Computed properties of Sc2CuGa (P4/mmm)

This crystal was derived from Sc2ZnGa (P4/mmm) by replacing Zn by Cu.

We optimised the atoms and lattice with plane-wave r2SCAN in our DFT code, keeping the symmetry. For comparison we relaxed it with PBEsol (our DFT code).

Computing times, on virtual CPUs of a shared AMD EPYC server
Method | k-points | One run
r2SCAN (our DFT code) | 8×8×12 | 27 s on 1 CPU
PBEsol (our DFT code) | 8×8×12 | 21 s on 1 CPU
r2SCAN+rVV10 (VASP) | 8×8×12 | not given
HSE06 (our DFT code) | 7×7×10 | 32 s on 4 CPUs
One run is the wall time to compute the 4-atom cell from scratch, at fixed geometry with those k-points, plus any analysis of its bands, orbitals and charges, which differs between methods.

The plasma energy is the unscreened one, from the bands' slopes on the Fermi surface, which was sampled on a fine grid of its own, and not on the k-mesh. It is not the plasmon's energy, which is shifted by transitions between bands. Among metals that have been measured, Drude fits to optical data mostly come within 10% of such values for simple and noble metals. They are up to about 40% lower for transition metals and their compounds, and lower still for strongly correlated ones. The mean over directions is a root mean square. The product ρλ of resistivity and mean free path follows from the Fermi surface alone, which was sampled on a fine grid of its own, and not on the k-mesh. It assumes one mean free path λ for all electrons, and gives neither ρ nor λ by itself. The smaller it is, the less resistivity a thin film's or wire's surfaces add. As a guide to real films it is rough: among metals that have been measured, fits to resistivity against thickness match it for some, and are larger for most, at times tenfold. The mean over directions is a harmonic one.

data_Sc2CuGa
_symmetry_space_group_name_H-M 'P4/mmm'
_symmetry_Int_Tables_number 123
_cell_length_a 4.651
_cell_length_b 4.651
_cell_length_c 3.312
_cell_angle_alpha 90
_cell_angle_beta 90
_cell_angle_gamma 90
loop_
_atom_site_label
_atom_site_fract_x
_atom_site_fract_y
_atom_site_fract_z
Sc1 0 0.5 0.5
Cu1 0 0 0
Ga1 0.5 0.5 0

At 0 K, PBEsol finds an imaginary vibration in a supercell of 144 atoms, which may only come from too few k-points, though SG4 in the program VASP finds no imaginary vibration at the zone centre.

Method | Formation energy (eV/atom) | Volume per atom (Å³) | Drude plasma energy (mean over directions), in eV | Resistivity times mean free path, ρλ (mean over directions), in 10⁻¹⁶ Ω m²
r2SCAN | −0.494 | 17.91 | 4.53 | 11.6
PBEsol | −0.466 | 17.45 | 4.30 | 11.0

It has no band gap in r2SCAN, and the states at the Fermi level are mainly Sc d. It has none in HSE06 either.